Crystal record: AgMnCrF6 (P321)

The starting structure is that of LiMn2F6 (P321), with the Mn on one of its sites replaced by Cr, and Li replaced by Ag.

Method
VASP relaxed the atoms and the lattice in PBE+U, with PBE PAW potentials (F, Cr_pv, Mn_pv, Ag), a 520 eV cutoff, Gaussian smearing of 0.05 eV, U = 3.7 eV on Cr d, U = 3.9 eV on Mn d and 3×3×5 k-points along the computed cell's own vectors. r2SCAN was run once at that geometry, with no U, from the same starting spins. Its potential for Cr has the 3p shell in the core. The spins are collinear and spin–orbit coupling is left out, so no moment has an orbital part. An atom's moment is the part within a sphere round it, so the atoms' moments needn't add up to the cell's. In a test, such moments on V to Ni lay typically 0.2 to 0.4 μB from measured ordered moments. In a test, a search of spin orders like the one below ended with antiparallel spins for three in four known antiferromagnets, and with parallel ones for seven in eight ferromagnets.

Computing times, on virtual CPUs of a shared server
Method | k-points | Work | Runs | Total CPU time
PBE+U (VASP) | 3×3×5 | 1 cell of 27 atoms, relaxed | 4 | 3.9 h
r2SCAN (VASP) | 3×3×5 | 1 cell of 27 atoms, fixed geometry | 1 | 2.1 h
A total includes any relaxation, mostly from another method's geometry, and further runs for band edges, spin states, other properties or references, whose cells and meshes can differ.

The PBE+U formation energy is against the pure elements, each relaxed by the same method but with no U on Cr or Mn. It includes the fitted corrections of Wang et al. (2021) that the Materials Project uses: −0.462 eV for each F, −1.999 eV for each Cr and −1.668 eV for each Mn. In a test on known compounds, such values lay typically 0.05 eV per atom from measured enthalpies, and over 0.18 in one case of ten. It doesn't show whether the crystal is stable against other compounds.

Results
Net spin moment of the 27-atom cell: PBE+U gives 24.00 μB, r2SCAN gives 24.01 μB
Formation energy: PBE+U gives −2.576 eV/atom
Volume: PBE+U gives 13.69 Å³ per atom

In PBE+U the state given has parallel spins, and a gap at the computed k-points. Its spins started with sizes of 4 μB on Cr and 5 μB on Mn. The crystal was first relaxed from a start with parallel spins, and two other patterns of signs were then tried at that geometry. The first state is the one given. The nearest other had antiparallel spins that don't cancel, with a net moment of 14.01 μB for this cell, and lay 7 meV per atom of Cr or Mn above it. So small a difference leaves the true order open. The relaxation kept the symmetry of the atoms and their starting spins. Any distortions of under 0.02 Å were then averaged out.

Structure
The crystal is trigonal (P321). Its 27-atom cell in POSCAR format:
AgMnCrF6
1.0
9.4687 0 0
-4.7344 8.2001 0
0 0 4.7606
F Cr Mn Ag
18 3 3 3
Direct
0.1292 0.8783 0.7342
0.2136 0.8072 0.2517
0.0792 0.5209 0.7403
0.4417 0.9208 0.7403
0.1217 0.251 0.7342
0.1928 0.4063 0.2517
0.5937 0.7864 0.2517
0.251 0.1217 0.2658
0.4791 0.5583 0.7403
0.4063 0.1928 0.7483
0.749 0.8708 0.7342
0.5583 0.4791 0.2597
0.5209 0.0792 0.2597
0.8708 0.749 0.2658
0.7864 0.5937 0.7483
0.8072 0.2136 0.7483
0.9208 0.4417 0.2597
0.8783 0.1292 0.2658
0 0.3234 0.5
0.3234 0 0.5
0.6766 0.6766 0.5
0 0.6566 0
0.3434 0.3434 0
0.6566 0 0
0.3333 0.6667 0.4841
0 0 0
0.6667 0.3333 0.5159

Spin moments in μB, in the same order of atoms:
PBE+U: 0.01 0.01 0.01 0.01 0.01 0.01 0.01 0.01 0.01 0.01 0.01 0.01 0.01 0.01 0.01 0.01 0.01 0.01 2.97 2.97 2.97 4.68 4.68 4.68 0.01 0.00 0.01
r2SCAN: 0.03 0.02 0.02 0.02 0.03 0.02 0.02 0.03 0.02 0.02 0.03 0.02 0.02 0.03 0.02 0.02 0.02 0.03 2.95 2.95 2.95 4.61 4.61 4.61 0.01 0.00 0.01